Relaxed structures: Ga3AlN4

In Ga3AlN4, every Al atom was replaced by Y or In. Each began in the structure of Ga3AlN4, and the atoms and the lattice relaxed within its symmetry.

Ga3YN4 (Cm), relaxed in PBE:
{"group": "Cm", "cell": {"a": 12.302, "b": 3.369, "c": 5.848, "beta": 118.01}, "sites": [["Ga", "2a", 0.0033, 0, 0.665], ["Ga", "2a", 0.2428, 0.5, 0.0696], ["Ga", "2a", 0.2549, 0, 0.593], ["N", "2a", 0.0608, 0.5, 0.8691], ["N", "2a", 0.076, 0, 0.4337], ["N", "2a", 0.2976, 0, 0.9694], ["N", "2a", 0.3119, 0.5, 0.475], ["Y", "2a", 0.0027, 0.5, 0.1752]]}
